Relaxed structures: K2NaAlF6

Films of K2NaAlF6 with (110) faces were cut to different thicknesses. Each has the bulk's composition, and bare surfaces. The in-plane lattice was held at the bulk's, and all atoms relaxed.

K2NaAlF6 (Fm-3m), relaxed in r2SCAN:
{"group": "Fm-3m", "cell": {"a": 8.084}, "sites": [["Al", "4a", 0, 0, 0], ["F", "24e", 0, 0, 0.2242], ["K", "8c", 0.25, 0.25, 0.25], ["Na", "4b", 0, 0, 0.5]]}

K2NaAlF6 (Fm-3m), relaxed in r2SCAN+D3(BJ)-ATM:
{"group": "Fm-3m", "cell": {"a": 8.052}, "sites": [["Al", "4a", 0, 0, 0], ["F", "24e", 0, 0, 0.2247], ["K", "8c", 0.25, 0.25, 0.25], ["Na", "4b", 0, 0, 0.5]]}

The (110) surface of K2NaAlF6 (Fm-3m), 5.7 Å film, relaxed in r2SCAN:
20
Lattice="8.0839 0 0 0 5.7162 0 0 0 18.444" pbc="T T F"
F 4.042 1.521 6.747
F 4.042 4.195 6.747
K 2.253 0 7.849
K 5.831 0 7.849
Na 0 2.858 7.77
F 2.195 2.858 7.933
Al 4.042 2.858 7.881
F 5.889 2.858 7.933
F 0 1.231 9.164
F 0 4.485 9.164
F 4.042 1.627 9.28
F 4.042 4.089 9.28
F 1.847 0 10.511
F 6.237 0 10.511
Al 0 0 10.563
K 1.789 2.858 10.595
K 6.295 2.858 10.595
Na 4.042 0 10.674
F 0 1.337 11.697
F 0 4.38 11.697

The (110) surface of K2NaAlF6 (Fm-3m), 5.7 Å film, relaxed in PBEsol:
20
Lattice="8.1209 0 0 0 5.7423 0 0 0 18.444" pbc="T T F"
F 4.06 1.524 6.755
F 4.06 4.219 6.755
Na 0 2.871 7.76
K 2.283 0 7.858
K 5.838 0 7.858
F 2.205 2.871 7.936
Al 4.06 2.871 7.889
F 5.916 2.871 7.936
F 0 1.233 9.148
F 0 4.51 9.148
F 4.06 1.638 9.296
F 4.06 4.104 9.296
F 1.856 0 10.508
F 6.265 0 10.508
Al 0 0 10.555
K 1.778 2.871 10.586
K 6.343 2.871 10.586
Na 4.06 0 10.684
F 0 1.348 11.689
F 0 4.395 11.689

The (110) surface of K2NaAlF6 (Fm-3m), 5.7 Å film, relaxed in r2SCAN+D3(BJ)-ATM:
20
Lattice="8.052 0 0 0 5.6937 0 0 0 18.444" pbc="T T F"
F 4.026 1.511 6.741
F 4.026 4.183 6.741
Na 0 2.847 7.766
K 2.238 0 7.853
K 5.814 0 7.853
F 2.182 2.847 7.929
Al 4.026 2.847 7.875
F 5.87 2.847 7.929
F 0 1.23 9.169
F 0 4.464 9.169
F 4.026 1.617 9.275
F 4.026 4.077 9.275
F 1.844 0 10.515
F 6.208 0 10.515
Al 0 0 10.569
K 1.788 2.847 10.591
K 6.265 2.847 10.591
Na 4.026 0 10.678
F 0 1.336 11.703
F 0 4.358 11.703

The (110) surface of K2NaAlF6 (Fm-3m), 8.6 Å film, relaxed in r2SCAN:
30
Lattice="8.0839 0 0 0 5.7162 0 0 0 21.3152" pbc="T T F"
F 4.042 1.526 6.625
F 4.042 4.19 6.625
K 2.283 0 7.802
K 5.801 0 7.802
Al 4.042 2.858 7.762
Na 0 2.858 7.921
F 2.184 2.858 7.857
F 5.899 2.858 7.857
F 4.042 1.598 9.129
F 4.042 4.119 9.129
F 0 1.264 9.356
F 0 4.453 9.356
Al 0 0 10.658
F 1.808 0 10.658
Na 4.042 0 10.658
F 6.276 0 10.658
K 2.086 2.858 10.658
K 5.998 2.858 10.658
F 0 1.264 11.959
F 0 4.453 11.959
F 4.042 1.598 12.186
F 4.042 4.119 12.186
Na 0 2.858 13.395
K 2.283 0 13.514
K 5.801 0 13.514
F 2.184 2.858 13.458
F 5.899 2.858 13.458
Al 4.042 2.858 13.553
F 4.042 1.526 14.691
F 4.042 4.19 14.691

The (110) surface of K2NaAlF6 (Fm-3m), 8.6 Å film, relaxed in PBEsol:
30
Lattice="8.1209 0 0 0 5.7423 0 0 0 21.3152" pbc="T T F"
F 4.06 1.529 6.611
F 4.06 4.213 6.611
Al 4.06 2.871 7.749
K 2.318 0 7.787
K 5.803 0 7.787
F 2.196 2.871 7.843
F 5.925 2.871 7.843
Na 0 2.871 7.923
F 4.06 1.606 9.122
F 4.06 4.136 9.122
F 0 1.268 9.352
F 0 4.475 9.352
Al 0 0 10.658
F 1.816 0 10.658
Na 4.06 0 10.658
F 6.304 0 10.658
K 2.104 2.871 10.658
K 6.016 2.871 10.658
F 0 1.268 11.963
F 0 4.475 11.963
F 4.06 1.606 12.193
F 4.06 4.136 12.193
Na 0 2.871 13.392
K 2.318 0 13.528
K 5.803 0 13.528
F 2.196 2.871 13.472
F 5.925 2.871 13.472
Al 4.06 2.871 13.566
F 4.06 1.529 14.705
F 4.06 4.213 14.705

The (110) surface of K2NaAlF6 (Fm-3m), 8.6 Å film, relaxed in r2SCAN+D3(BJ)-ATM:
30
Lattice="8.052 0 0 0 5.6937 0 0 0 21.3152" pbc="T T F"
F 4.026 1.516 6.629
F 4.026 4.178 6.629
K 2.266 0 7.814
K 5.786 0 7.814
Al 4.026 2.847 7.766
Na 0 2.847 7.916
F 2.172 2.847 7.861
F 5.88 2.847 7.861
F 4.026 1.589 9.133
F 4.026 4.105 9.133
F 0 1.262 9.357
F 0 4.432 9.357
Al 0 0 10.658
F 1.805 0 10.658
Na 4.026 0 10.658
F 6.247 0 10.658
K 2.075 2.847 10.658
K 5.977 2.847 10.658
F 0 1.262 11.958
F 0 4.432 11.958
F 4.026 1.589 12.182
F 4.026 4.105 12.182
Na 0 2.847 13.399
K 2.266 0 13.501
K 5.786 0 13.501
F 2.172 2.847 13.454
Al 4.026 2.847 13.549
F 5.88 2.847 13.454
F 4.026 1.516 14.686
F 4.026 4.178 14.686

The (110) surface of K2NaAlF6 (Fm-3m), 11.5 Å film, relaxed in r2SCAN:
40
Lattice="8.0839 0 0 0 5.7162 0 0 0 24.1864" pbc="T T F"
F 4.042 1.527 6.678
F 4.042 4.189 6.678
K 2.284 0 7.841
K 5.8 0 7.841
Al 4.042 2.858 7.817
Na 0 2.858 7.87
F 2.19 2.858 7.904
F 5.894 2.858 7.904
F 4.042 1.601 9.193
F 4.042 4.115 9.193
F 0 1.252 9.283
F 0 4.464 9.283
Al 0 0 10.593
F 1.811 0 10.617
F 6.273 0 10.617
Na 4.042 0 10.739
K 2.058 2.858 10.668
K 6.026 2.858 10.668
F 0 1.293 11.861
F 0 4.423 11.861
F 4.042 1.565 12.325
F 4.042 4.151 12.325
Na 0 2.858 13.447
K 1.984 0 13.518
K 6.1 0 13.518
F 2.231 2.858 13.569
Al 4.042 2.858 13.593
F 5.853 2.858 13.569
F 4.042 1.606 14.903
F 4.042 4.11 14.903
F 0 1.257 14.994
F 0 4.459 14.994
F 1.852 0 16.283
Na 4.042 0 16.316
F 6.232 0 16.283
K 1.758 2.858 16.346
K 6.326 2.858 16.346
Al 0 0 16.369
F 0 1.331 17.508
F 0 4.385 17.508

The (110) surface of K2NaAlF6 (Fm-3m), 11.5 Å film, relaxed in PBEsol:
40
Lattice="8.1209 0 0 0 5.7423 0 0 0 24.1864" pbc="T T F"
F 4.06 1.529 6.665
F 4.06 4.213 6.665
K 2.317 0 7.83
K 5.803 0 7.83
Al 4.06 2.871 7.803
Na 0 2.871 7.858
F 2.201 2.871 7.889
F 5.92 2.871 7.889
F 4.06 1.611 9.187
F 4.06 4.132 9.187
F 0 1.254 9.262
F 0 4.488 9.262
Al 0 0 10.578
F 1.819 0 10.605
F 6.302 0 10.605
Na 4.06 0 10.744
K 2.071 2.871 10.655
K 6.049 2.871 10.655
F 0 1.3 11.85
F 0 4.443 11.85
F 4.06 1.572 12.336
F 4.06 4.171 12.336
Na 0 2.871 13.443
K 1.989 0 13.531
K 6.132 0 13.531
F 2.242 2.871 13.581
Al 4.06 2.871 13.608
F 5.879 2.871 13.581
F 4.06 1.617 14.924
F 4.06 4.125 14.924
F 0 1.261 14.999
F 0 4.482 14.999
F 1.86 0 16.298
Na 4.06 0 16.328
F 6.261 0 16.298
Al 0 0 16.383
K 1.743 2.871 16.357
K 6.378 2.871 16.357
F 0 1.342 17.522
F 0 4.4 17.522

The (110) surface of K2NaAlF6 (Fm-3m), 11.5 Å film, relaxed in r2SCAN+D3(BJ)-ATM:
40
Lattice="8.052 0 0 0 5.6937 0 0 0 24.1864" pbc="T T F"
F 4.026 1.516 6.686
F 4.026 4.177 6.686
Al 4.026 2.847 7.824
K 2.268 0 7.855
K 5.784 0 7.855
Na 0 2.847 7.872
F 2.177 2.847 7.912
F 5.875 2.847 7.912
F 4.026 1.592 9.2
F 4.026 4.101 9.2
F 0 1.25 9.291
F 0 4.443 9.291
Al 0 0 10.6
F 1.808 0 10.625
F 6.244 0 10.625
Na 4.026 0 10.741
K 2.049 2.847 10.675
K 6.003 2.847 10.675
F 0 1.291 11.866
F 0 4.402 11.866
F 4.026 1.555 12.32
F 4.026 4.138 12.32
Na 0 2.847 13.445
K 1.977 0 13.511
K 6.075 0 13.511
F 2.218 2.847 13.562
Al 4.026 2.847 13.587
F 5.834 2.847 13.562
F 4.026 1.596 14.896
F 4.026 4.097 14.896
F 0 1.255 14.986
F 0 4.439 14.986
F 1.849 0 16.275
Na 4.026 0 16.314
F 6.203 0 16.275
K 1.758 2.847 16.331
K 6.294 2.847 16.331
Al 0 0 16.362
F 0 1.331 17.501
F 0 4.363 17.501
